Relaxed structures: Ir2CoPdSi2

Biaxial strain was applied to Ir2CoPdSi2 in the (0001) plane. Positive strain is tensile. Indices refer to the conventional cell of the ordered crystal (P3m1). The atoms and the rest of the lattice relaxed, so that the only stress is the imposed one.

Ir2CoPdSi2 (P3m1), spin-polarized, relaxed in SOGGA (VASP):
{"group": "P3m1", "cell": {"a": 4.032, "c": 10.935}, "sites": [["Co", "1a", 0, 0, 0.2443], ["Co", "1c", "2/3", "1/3", 0.8858], ["Ir", "1a", 0, 0, 0.0099], ["Ir", "1a", 0, 0, 0.7605], ["Ir", "1b", "1/3", "2/3", 0.6161], ["Ir", "1c", "2/3", "1/3", 0.3274], ["Pd", "1a", 0, 0, 0.4792], ["Pd", "1b", "1/3", "2/3", 0.149], ["Si", "1b", "1/3", "2/3", 0.3918], ["Si", "1b", "1/3", "2/3", 0.8698], ["Si", "1c", "2/3", "1/3", 0.0995], ["Si", "1c", "2/3", "1/3", 0.6667]]}

Ir2CoPdSi2 (P3m1), spin-polarized, relaxed in r2SCAN+rVV10 (our DFT code):
{"group": "P3m1", "cell": {"a": 4.032, "c": 11.119}, "sites": [["Co", "1a", 0, 0, 0.2437], ["Co", "1c", "2/3", "1/3", 0.8872], ["Ir", "1a", 0, 0, 0.0113], ["Ir", "1a", 0, 0, 0.7625], ["Ir", "1b", "1/3", "2/3", 0.6165], ["Ir", "1c", "2/3", "1/3", 0.3243], ["Pd", "1a", 0, 0, 0.4768], ["Pd", "1b", "1/3", "2/3", 0.1542], ["Si", "1b", "1/3", "2/3", 0.395], ["Si", "1b", "1/3", "2/3", 0.8627], ["Si", "1c", "2/3", "1/3", 0.0973], ["Si", "1c", "2/3", "1/3", 0.6685]]}

Ir2CoPdSi2 (P3m1), spin-polarized, relaxed in HSEsol (our DFT code) (doubtful):
{"group": "P3m1", "cell": {"a": 4.01, "c": 11.224}, "sites": [["Co", "1a", 0, 0, 0.2453], ["Co", "1c", "2/3", "1/3", 0.8904], ["Ir", "1a", 0, 0, 0.0154], ["Ir", "1a", 0, 0, 0.7645], ["Ir", "1b", "1/3", "2/3", 0.6156], ["Ir", "1c", "2/3", "1/3", 0.3317], ["Pd", "1a", 0, 0, 0.477], ["Pd", "1b", "1/3", "2/3", 0.159], ["Si", "1b", "1/3", "2/3", 0.396], ["Si", "1b", "1/3", "2/3", 0.8492], ["Si", "1c", "2/3", "1/3", 0.0992], ["Si", "1c", "2/3", "1/3", 0.6566]]}

Ir2CoPdSi2 (P3m1), spin-polarized, relaxed in HSE06 (our DFT code) (doubtful):
{"group": "P3m1", "cell": {"a": 4.033, "c": 11.413}, "sites": [["Co", "1a", 0, 0, 0.2468], ["Co", "1c", "2/3", "1/3", 0.8945], ["Ir", "1a", 0, 0, 0.017], ["Ir", "1a", 0, 0, 0.766], ["Ir", "1b", "1/3", "2/3", 0.616], ["Ir", "1c", "2/3", "1/3", 0.3376], ["Pd", "1a", 0, 0, 0.479], ["Pd", "1b", "1/3", "2/3", 0.1564], ["Si", "1b", "1/3", "2/3", 0.3952], ["Si", "1b", "1/3", "2/3", 0.8405], ["Si", "1c", "2/3", "1/3", 0.102], ["Si", "1c", "2/3", "1/3", 0.649]]}

Ir2CoPdSi2 (P3m1), -1% biaxial strain in the (0001) plane, spin-polarized, relaxed in r2SCAN (our DFT code):
{"group": "P3m1", "cell": {"a": 3.998, "c": 11.336}, "sites": [["Co", "1a", 0, 0, 0.2435], ["Co", "1c", "2/3", "1/3", 0.8877], ["Ir", "1a", 0, 0, 0.0114], ["Ir", "1a", 0, 0, 0.7644], ["Ir", "1b", "1/3", "2/3", 0.6162], ["Ir", "1c", "2/3", "1/3", 0.3241], ["Pd", "1a", 0, 0, 0.4756], ["Pd", "1b", "1/3", "2/3", 0.154], ["Si", "1b", "1/3", "2/3", 0.3967], ["Si", "1b", "1/3", "2/3", 0.8615], ["Si", "1c", "2/3", "1/3", 0.0955], ["Si", "1c", "2/3", "1/3", 0.6696]]}

Ir2CoPdSi2 (P3m1), -1% biaxial strain in the (0001) plane, spin-polarized, relaxed in PBEsol (our DFT code):
{"group": "P3m1", "cell": {"a": 3.994, "c": 11.16}, "sites": [["Co", "1a", 0, 0, 0.2438], ["Co", "1c", "2/3", "1/3", 0.8863], ["Ir", "1a", 0, 0, 0.0104], ["Ir", "1a", 0, 0, 0.7622], ["Ir", "1b", "1/3", "2/3", 0.6157], ["Ir", "1c", "2/3", "1/3", 0.3256], ["Pd", "1a", 0, 0, 0.4772], ["Pd", "1b", "1/3", "2/3", 0.1493], ["Si", "1b", "1/3", "2/3", 0.3943], ["Si", "1b", "1/3", "2/3", 0.869], ["Si", "1c", "2/3", "1/3", 0.0972], ["Si", "1c", "2/3", "1/3", 0.6689]]}

Ir2CoPdSi2 (P3m1), -1% biaxial strain in the (0001) plane, spin-polarized, relaxed in SOGGA (VASP):
{"group": "P3m1", "cell": {"a": 3.991, "c": 11.068}, "sites": [["Co", "1a", 0, 0, 0.2438], ["Co", "1c", "2/3", "1/3", 0.8862], ["Ir", "1a", 0, 0, 0.0097], ["Ir", "1a", 0, 0, 0.7616], ["Ir", "1b", "1/3", "2/3", 0.6156], ["Ir", "1c", "2/3", "1/3", 0.3265], ["Pd", "1a", 0, 0, 0.4779], ["Pd", "1b", "1/3", "2/3", 0.1492], ["Si", "1b", "1/3", "2/3", 0.3932], ["Si", "1b", "1/3", "2/3", 0.87], ["Si", "1c", "2/3", "1/3", 0.0983], ["Si", "1c", "2/3", "1/3", 0.6682]]}

Ir2CoPdSi2 (P3m1), -1% biaxial strain in the (0001) plane, spin-polarized, relaxed in r2SCAN+rVV10 (our DFT code):
{"group": "P3m1", "cell": {"a": 3.991, "c": 11.268}, "sites": [["Co", "1a", 0, 0, 0.2434], ["Co", "1c", "2/3", "1/3", 0.8876], ["Ir", "1a", 0, 0, 0.0109], ["Ir", "1a", 0, 0, 0.7638], ["Ir", "1b", "1/3", "2/3", 0.6159], ["Ir", "1c", "2/3", "1/3", 0.3244], ["Pd", "1a", 0, 0, 0.4759], ["Pd", "1b", "1/3", "2/3", 0.1536], ["Si", "1b", "1/3", "2/3", 0.3962], ["Si", "1b", "1/3", "2/3", 0.863], ["Si", "1c", "2/3", "1/3", 0.096], ["Si", "1c", "2/3", "1/3", 0.6693]]}

Ir2CoPdSi2 (P3m1), -1% biaxial strain in the (0001) plane, spin-polarized, relaxed in HSEsol (our DFT code) (doubtful):
{"group": "P3m1", "cell": {"a": 3.969, "c": 11.356}, "sites": [["Co", "1a", 0, 0, 0.2446], ["Co", "1c", "2/3", "1/3", 0.8911], ["Ir", "1a", 0, 0, 0.0142], ["Ir", "1a", 0, 0, 0.7655], ["Ir", "1b", "1/3", "2/3", 0.6156], ["Ir", "1c", "2/3", "1/3", 0.3327], ["Pd", "1a", 0, 0, 0.4771], ["Pd", "1b", "1/3", "2/3", 0.1575], ["Si", "1b", "1/3", "2/3", 0.3971], ["Si", "1b", "1/3", "2/3", 0.85], ["Si", "1c", "2/3", "1/3", 0.0978], ["Si", "1c", "2/3", "1/3", 0.6567]]}

Ir2CoPdSi2 (P3m1), -1% biaxial strain in the (0001) plane, spin-polarized, relaxed in HSE06 (our DFT code) (doubtful):
{"group": "P3m1", "cell": {"a": 3.993, "c": 11.551}, "sites": [["Co", "1a", 0, 0, 0.2464], ["Co", "1c", "2/3", "1/3", 0.8943], ["Ir", "1a", 0, 0, 0.016], ["Ir", "1a", 0, 0, 0.7669], ["Ir", "1b", "1/3", "2/3", 0.6163], ["Ir", "1c", "2/3", "1/3", 0.3382], ["Pd", "1a", 0, 0, 0.4792], ["Pd", "1b", "1/3", "2/3", 0.1562], ["Si", "1b", "1/3", "2/3", 0.3966], ["Si", "1b", "1/3", "2/3", 0.8411], ["Si", "1c", "2/3", "1/3", 0.0991], ["Si", "1c", "2/3", "1/3", 0.6497]]}

Ir2CoPdSi2 (P3m1), -2% biaxial strain in the (0001) plane, spin-polarized, relaxed in r2SCAN (our DFT code):
{"group": "P3m1", "cell": {"a": 3.958, "c": 11.517}, "sites": [["Co", "1a", 0, 0, 0.2435], ["Co", "1c", "2/3", "1/3", 0.8878], ["Ir", "1a", 0, 0, 0.0107], ["Ir", "1a", 0, 0, 0.7654], ["Ir", "1b", "1/3", "2/3", 0.6156], ["Ir", "1c", "2/3", "1/3", 0.3252], ["Pd", "1a", 0, 0, 0.4752], ["Pd", "1b", "1/3", "2/3", 0.1529], ["Si", "1b", "1/3", "2/3", 0.3983], ["Si", "1b", "1/3", "2/3", 0.8619], ["Si", "1c", "2/3", "1/3", 0.0933], ["Si", "1c", "2/3", "1/3", 0.6701]]}

Ir2CoPdSi2 (P3m1), -2% biaxial strain in the (0001) plane, spin-polarized, relaxed in PBEsol (our DFT code):
{"group": "P3m1", "cell": {"a": 3.954, "c": 11.322}, "sites": [["Co", "1a", 0, 0, 0.2436], ["Co", "1c", "2/3", "1/3", 0.8865], ["Ir", "1a", 0, 0, 0.0102], ["Ir", "1a", 0, 0, 0.7631], ["Ir", "1b", "1/3", "2/3", 0.6152], ["Ir", "1c", "2/3", "1/3", 0.3253], ["Pd", "1a", 0, 0, 0.4763], ["Pd", "1b", "1/3", "2/3", 0.1492], ["Si", "1b", "1/3", "2/3", 0.3958], ["Si", "1b", "1/3", "2/3", 0.8694], ["Si", "1c", "2/3", "1/3", 0.0952], ["Si", "1c", "2/3", "1/3", 0.6702]]}

Ir2CoPdSi2 (P3m1), -2% biaxial strain in the (0001) plane, spin-polarized, relaxed in SOGGA (VASP):
{"group": "P3m1", "cell": {"a": 3.951, "c": 11.221}, "sites": [["Co", "1a", 0, 0, 0.2433], ["Co", "1c", "2/3", "1/3", 0.8864], ["Ir", "1a", 0, 0, 0.0095], ["Ir", "1a", 0, 0, 0.7626], ["Ir", "1b", "1/3", "2/3", 0.615], ["Ir", "1c", "2/3", "1/3", 0.3258], ["Pd", "1a", 0, 0, 0.4768], ["Pd", "1b", "1/3", "2/3", 0.1491], ["Si", "1b", "1/3", "2/3", 0.3948], ["Si", "1b", "1/3", "2/3", 0.8704], ["Si", "1c", "2/3", "1/3", 0.0967], ["Si", "1c", "2/3", "1/3", 0.6696]]}

Ir2CoPdSi2 (P3m1), -2% biaxial strain in the (0001) plane, spin-polarized, relaxed in r2SCAN+rVV10 (our DFT code):
{"group": "P3m1", "cell": {"a": 3.951, "c": 11.444}, "sites": [["Co", "1a", 0, 0, 0.2433], ["Co", "1c", "2/3", "1/3", 0.8878], ["Ir", "1a", 0, 0, 0.0103], ["Ir", "1a", 0, 0, 0.7649], ["Ir", "1b", "1/3", "2/3", 0.6153], ["Ir", "1c", "2/3", "1/3", 0.3251], ["Pd", "1a", 0, 0, 0.4754], ["Pd", "1b", "1/3", "2/3", 0.1528], ["Si", "1b", "1/3", "2/3", 0.3978], ["Si", "1b", "1/3", "2/3", 0.8634], ["Si", "1c", "2/3", "1/3", 0.0941], ["Si", "1c", "2/3", "1/3", 0.6699]]}

Ir2CoPdSi2 (P3m1), -2% biaxial strain in the (0001) plane, spin-polarized, relaxed in HSEsol (our DFT code) (doubtful):
{"group": "P3m1", "cell": {"a": 3.929, "c": 11.515}, "sites": [["Co", "1a", 0, 0, 0.2444], ["Co", "1c", "2/3", "1/3", 0.8915], ["Ir", "1a", 0, 0, 0.0126], ["Ir", "1a", 0, 0, 0.7668], ["Ir", "1b", "1/3", "2/3", 0.6159], ["Ir", "1c", "2/3", "1/3", 0.3349], ["Pd", "1a", 0, 0, 0.478], ["Pd", "1b", "1/3", "2/3", 0.155], ["Si", "1b", "1/3", "2/3", 0.3983], ["Si", "1b", "1/3", "2/3", 0.8502], ["Si", "1c", "2/3", "1/3", 0.0955], ["Si", "1c", "2/3", "1/3", 0.6569]]}

Ir2CoPdSi2 (P3m1), -2% biaxial strain in the (0001) plane, spin-polarized, relaxed in HSE06 (our DFT code) (doubtful):
{"group": "P3m1", "cell": {"a": 3.952, "c": 11.718}, "sites": [["Co", "1a", 0, 0, 0.2461], ["Co", "1c", "2/3", "1/3", 0.8941], ["Ir", "1a", 0, 0, 0.0143], ["Ir", "1a", 0, 0, 0.7677], ["Ir", "1b", "1/3", "2/3", 0.6168], ["Ir", "1c", "2/3", "1/3", 0.3394], ["Pd", "1a", 0, 0, 0.4799], ["Pd", "1b", "1/3", "2/3", 0.155], ["Si", "1b", "1/3", "2/3", 0.3985], ["Si", "1b", "1/3", "2/3", 0.842], ["Si", "1c", "2/3", "1/3", 0.0956], ["Si", "1c", "2/3", "1/3", 0.6506]]}

Ir2CoPdSi2 (P3m1), -3% biaxial strain in the (0001) plane, spin-polarized, relaxed in r2SCAN (our DFT code):
{"group": "P3m1", "cell": {"a": 3.917, "c": 11.739}, "sites": [["Co", "1a", 0, 0, 0.2444], ["Co", "1c", "2/3", "1/3", 0.8871], ["Ir", "1a", 0, 0, 0.0099], ["Ir", "1a", 0, 0, 0.7657], ["Ir", "1b", "1/3", "2/3", 0.6151], ["Ir", "1c", "2/3", "1/3", 0.3278], ["Pd", "1a", 0, 0, 0.4759], ["Pd", "1b", "1/3", "2/3", 0.1521], ["Si", "1b", "1/3", "2/3", 0.4004], ["Si", "1b", "1/3", "2/3", 0.8621], ["Si", "1c", "2/3", "1/3", 0.0887], ["Si", "1c", "2/3", "1/3", 0.6709]]}

Ir2CoPdSi2 (P3m1), -3% biaxial strain in the (0001) plane, spin-polarized, relaxed in PBEsol (our DFT code):
{"group": "P3m1", "cell": {"a": 3.914, "c": 11.514}, "sites": [["Co", "1a", 0, 0, 0.2437], ["Co", "1c", "2/3", "1/3", 0.8865], ["Ir", "1a", 0, 0, 0.0099], ["Ir", "1a", 0, 0, 0.7639], ["Ir", "1b", "1/3", "2/3", 0.6147], ["Ir", "1c", "2/3", "1/3", 0.3256], ["Pd", "1a", 0, 0, 0.4759], ["Pd", "1b", "1/3", "2/3", 0.1493], ["Si", "1b", "1/3", "2/3", 0.3976], ["Si", "1b", "1/3", "2/3", 0.8694], ["Si", "1c", "2/3", "1/3", 0.0923], ["Si", "1c", "2/3", "1/3", 0.6712]]}

Ir2CoPdSi2 (P3m1), -3% biaxial strain in the (0001) plane, spin-polarized, relaxed in SOGGA (VASP):
{"group": "P3m1", "cell": {"a": 3.911, "c": 11.398}, "sites": [["Co", "1a", 0, 0, 0.2431], ["Co", "1c", "2/3", "1/3", 0.8866], ["Ir", "1a", 0, 0, 0.0092], ["Ir", "1a", 0, 0, 0.7634], ["Ir", "1b", "1/3", "2/3", 0.6144], ["Ir", "1c", "2/3", "1/3", 0.3253], ["Pd", "1a", 0, 0, 0.476], ["Pd", "1b", "1/3", "2/3", 0.1491], ["Si", "1b", "1/3", "2/3", 0.3964], ["Si", "1b", "1/3", "2/3", 0.8709], ["Si", "1c", "2/3", "1/3", 0.0945], ["Si", "1c", "2/3", "1/3", 0.671]]}

Ir2CoPdSi2 (P3m1), -3% biaxial strain in the (0001) plane, spin-polarized, relaxed in r2SCAN+rVV10 (our DFT code):
{"group": "P3m1", "cell": {"a": 3.911, "c": 11.652}, "sites": [["Co", "1a", 0, 0, 0.2438], ["Co", "1c", "2/3", "1/3", 0.8873], ["Ir", "1a", 0, 0, 0.0096], ["Ir", "1a", 0, 0, 0.7653], ["Ir", "1b", "1/3", "2/3", 0.6147], ["Ir", "1c", "2/3", "1/3", 0.3268], ["Pd", "1a", 0, 0, 0.4757], ["Pd", "1b", "1/3", "2/3", 0.1521], ["Si", "1b", "1/3", "2/3", 0.3997], ["Si", "1b", "1/3", "2/3", 0.8638], ["Si", "1c", "2/3", "1/3", 0.0904], ["Si", "1c", "2/3", "1/3", 0.6708]]}

Ir2CoPdSi2 (P3m1), -3% biaxial strain in the (0001) plane, spin-polarized, relaxed in HSEsol (our DFT code) (doubtful):
{"group": "P3m1", "cell": {"a": 3.889, "c": 11.698}, "sites": [["Co", "1a", 0, 0, 0.2442], ["Co", "1c", "2/3", "1/3", 0.8908], ["Ir", "1a", 0, 0, 0.0089], ["Ir", "1a", 0, 0, 0.7679], ["Ir", "1b", "1/3", "2/3", 0.6168], ["Ir", "1c", "2/3", "1/3", 0.3383], ["Pd", "1a", 0, 0, 0.48], ["Pd", "1b", "1/3", "2/3", 0.1507], ["Si", "1b", "1/3", "2/3", 0.4], ["Si", "1b", "1/3", "2/3", 0.8523], ["Si", "1c", "2/3", "1/3", 0.0925], ["Si", "1c", "2/3", "1/3", 0.6577]]}

Ir2CoPdSi2 (P3m1), -3% biaxial strain in the (0001) plane, spin-polarized, relaxed in HSE06 (our DFT code) (doubtful):
{"group": "P3m1", "cell": {"a": 3.912, "c": 11.941}, "sites": [["Co", "1a", 0, 0, 0.2467], ["Co", "1c", "2/3", "1/3", 0.8929], ["Ir", "1a", 0, 0, 0.0104], ["Ir", "1a", 0, 0, 0.7688], ["Ir", "1b", "1/3", "2/3", 0.6184], ["Ir", "1c", "2/3", "1/3", 0.3439], ["Pd", "1a", 0, 0, 0.4829], ["Pd", "1b", "1/3", "2/3", 0.1512], ["Si", "1b", "1/3", "2/3", 0.4011], ["Si", "1b", "1/3", "2/3", 0.8424], ["Si", "1c", "2/3", "1/3", 0.0899], ["Si", "1c", "2/3", "1/3", 0.6516]]}

Ir2CoPdSi2 (P3m1), -3% biaxial strain in the (0001) plane, other dimensions held, spin-polarized, relaxed in r2SCAN (our DFT code):
{"group": "P3m1", "cell": {"a": 3.917, "c": 11.181}, "sites": [["Co", "1a", 0, 0, 0.2429], ["Co", "1c", "2/3", "1/3", 0.8873], ["Ir", "1a", 0, 0, 0.0091], ["Ir", "1a", 0, 0, 0.7629], ["Ir", "1b", "1/3", "2/3", 0.6147], ["Ir", "1c", "2/3", "1/3", 0.3257], ["Pd", "1a", 0, 0, 0.4764], ["Pd", "1b", "1/3", "2/3", 0.1519], ["Si", "1b", "1/3", "2/3", 0.3962], ["Si", "1b", "1/3", "2/3", 0.8671], ["Si", "1c", "2/3", "1/3", 0.096], ["Si", "1c", "2/3", "1/3", 0.6698]]}

Ir2CoPdSi2 (P3m1), -3% biaxial strain in the (0001) plane, other dimensions held, spin-polarized, relaxed in PBEsol (our DFT code):
{"group": "P3m1", "cell": {"a": 3.914, "c": 11.02}, "sites": [["Co", "1a", 0, 0, 0.2431], ["Co", "1c", "2/3", "1/3", 0.8861], ["Ir", "1a", 0, 0, 0.0088], ["Ir", "1a", 0, 0, 0.7614], ["Ir", "1b", "1/3", "2/3", 0.6145], ["Ir", "1c", "2/3", "1/3", 0.3279], ["Pd", "1a", 0, 0, 0.4778], ["Pd", "1b", "1/3", "2/3", 0.1485], ["Si", "1b", "1/3", "2/3", 0.3935], ["Si", "1b", "1/3", "2/3", 0.8719], ["Si", "1c", "2/3", "1/3", 0.0983], ["Si", "1c", "2/3", "1/3", 0.6681]]}

Ir2CoPdSi2 (P3m1), -3% biaxial strain in the (0001) plane, other dimensions held, spin-polarized, relaxed in SOGGA (VASP):
{"group": "P3m1", "cell": {"a": 3.911, "c": 10.935}, "sites": [["Co", "1a", 0, 0, 0.243], ["Co", "1c", "2/3", "1/3", 0.886], ["Ir", "1a", 0, 0, 0.0083], ["Ir", "1a", 0, 0, 0.761], ["Ir", "1b", "1/3", "2/3", 0.6144], ["Ir", "1c", "2/3", "1/3", 0.3287], ["Pd", "1a", 0, 0, 0.4784], ["Pd", "1b", "1/3", "2/3", 0.1484], ["Si", "1b", "1/3", "2/3", 0.3925], ["Si", "1b", "1/3", "2/3", 0.8726], ["Si", "1c", "2/3", "1/3", 0.0993], ["Si", "1c", "2/3", "1/3", 0.6673]]}

Ir2CoPdSi2 (P3m1), -3% biaxial strain in the (0001) plane, other dimensions held, spin-polarized, relaxed in r2SCAN+rVV10 (our DFT code):
{"group": "P3m1", "cell": {"a": 3.911, "c": 11.119}, "sites": [["Co", "1a", 0, 0, 0.2429], ["Co", "1c", "2/3", "1/3", 0.8872], ["Ir", "1a", 0, 0, 0.0089], ["Ir", "1a", 0, 0, 0.7625], ["Ir", "1b", "1/3", "2/3", 0.6145], ["Ir", "1c", "2/3", "1/3", 0.326], ["Pd", "1a", 0, 0, 0.4767], ["Pd", "1b", "1/3", "2/3", 0.1518], ["Si", "1b", "1/3", "2/3", 0.3957], ["Si", "1b", "1/3", "2/3", 0.868], ["Si", "1c", "2/3", "1/3", 0.0965], ["Si", "1c", "2/3", "1/3", 0.6693]]}

Ir2CoPdSi2 (P3m1), -3% biaxial strain in the (0001) plane, other dimensions held, spin-polarized, relaxed in HSEsol (our DFT code) (doubtful):
{"group": "P3m1", "cell": {"a": 3.889, "c": 11.225}, "sites": [["Co", "1a", 0, 0, 0.2427], ["Co", "1c", "2/3", "1/3", 0.8888], ["Ir", "1a", 0, 0, 0.0091], ["Ir", "1a", 0, 0, 0.7649], ["Ir", "1b", "1/3", "2/3", 0.6149], ["Ir", "1c", "2/3", "1/3", 0.3317], ["Pd", "1a", 0, 0, 0.4776], ["Pd", "1b", "1/3", "2/3", 0.1527], ["Si", "1b", "1/3", "2/3", 0.3977], ["Si", "1b", "1/3", "2/3", 0.8607], ["Si", "1c", "2/3", "1/3", 0.0976], ["Si", "1c", "2/3", "1/3", 0.6616]]}

Ir2CoPdSi2 (P3m1), -3% biaxial strain in the (0001) plane, other dimensions held, spin-polarized, relaxed in HSE06 (our DFT code) (doubtful):
{"group": "P3m1", "cell": {"a": 3.912, "c": 11.414}, "sites": [["Co", "1a", 0, 0, 0.2444], ["Co", "1c", "2/3", "1/3", 0.8909], ["Ir", "1a", 0, 0, 0.0115], ["Ir", "1a", 0, 0, 0.7657], ["Ir", "1b", "1/3", "2/3", 0.6154], ["Ir", "1c", "2/3", "1/3", 0.3354], ["Pd", "1a", 0, 0, 0.4788], ["Pd", "1b", "1/3", "2/3", 0.1543], ["Si", "1b", "1/3", "2/3", 0.3981], ["Si", "1b", "1/3", "2/3", 0.8519], ["Si", "1c", "2/3", "1/3", 0.0963], ["Si", "1c", "2/3", "1/3", 0.6575]]}
